Relaxed structures: MnZn

In MnZn, one Zn atom in 16 was replaced by Al, Ga or Cd. All runs used one cell of 32 atoms, in which the atoms and the lattice relaxed.

Al substituting for Zn in MnZn (Pm-3m), 1 in 16, spin-polarized, relaxed in PBE:
{"group": "Fm-3m", "cell": {"a": 12.093}, "sites": [["Al", "4b", 0, 0, 0.5], ["Mn", "32f", 0.125, 0.125, 0.125], ["Mn", "32f", 0.1255, 0.1255, 0.3745], ["Zn", "4a", 0, 0, 0], ["Zn", "8c", 0.25, 0.25, 0.25], ["Zn", "24d", 0, 0.25, 0.25], ["Zn", "24e", 0, 0, 0.2501]]}

Ga substituting for Zn in MnZn (Pm-3m), 1 in 16, spin-polarized, relaxed in PBE:
{"group": "Fm-3m", "cell": {"a": 12.099}, "sites": [["Ga", "4b", 0, 0, 0.5], ["Mn", "32f", 0.1249, 0.1249, 0.3751], ["Mn", "32f", 0.1252, 0.1252, 0.1252], ["Zn", "4a", 0, 0, 0], ["Zn", "8c", 0.25, 0.25, 0.25], ["Zn", "24d", 0, 0.25, 0.25], ["Zn", "24e", 0, 0, 0.2482]]}

Cd substituting for Zn in MnZn (Pm-3m), 1 in 16, spin-polarized, relaxed in PBE:
{"group": "Fm-3m", "cell": {"a": 12.164}, "sites": [["Cd", "4b", 0, 0, 0.5], ["Mn", "32f", 0.125, 0.125, 0.125], ["Mn", "32f", 0.1288, 0.1288, 0.3712], ["Zn", "4a", 0, 0, 0], ["Zn", "8c", 0.25, 0.25, 0.25], ["Zn", "24d", 0, 0.25, 0.25], ["Zn", "24e", 0, 0, 0.2507]]}
